Relaxed structures: PbSnO2

A uniaxial stress strained PbSnO2 along [110]. Positive strain is tensile. The atoms and the rest of the lattice relaxed, so that the only stress is the imposed one.

PbSnO2 (P4mm), +0.5% uniaxial strain along [110], relaxed in rev-vdW-DF2 (VASP):
{"group": "Cmm2", "cell": {"a": 5.545, "b": 5.572, "c": 4.923}, "sites": [["O", "4c", 0.25, 0.25, 0.0133], ["Pb", "2b", 0, 0.5, 0.7472], ["Sn", "2a", 0, 0, 0.2263]]}

PbSnO2 (P4mm), +1% uniaxial strain along [110], relaxed in rev-vdW-DF2 (VASP):
{"group": "Cmm2", "cell": {"a": 5.545, "b": 5.6, "c": 4.909}, "sites": [["O", "4c", 0.25, 0.25, 0.0133], ["Pb", "2b", 0, 0.5, 0.7472], ["Sn", "2a", 0, 0, 0.2262]]}

PbSnO2 (P4mm), +1.5% uniaxial strain along [110], relaxed in rev-vdW-DF2 (VASP):
{"group": "Cmm2", "cell": {"a": 5.545, "b": 5.628, "c": 4.894}, "sites": [["O", "4c", 0.25, 0.25, 0.0133], ["Pb", "2b", 0, 0.5, 0.7473], ["Sn", "2a", 0, 0, 0.2261]]}

PbSnO2 (P4mm), +1.5% uniaxial strain along [110], other dimensions held, relaxed in rev-vdW-DF2 (VASP):
{"group": "Cmm2", "cell": {"a": 5.545, "b": 5.628, "c": 4.937}, "sites": [["O", "4c", 0.25, 0.25, 0.013], ["Pb", "2b", 0, 0.5, 0.7493], ["Sn", "2a", 0, 0, 0.2247]]}
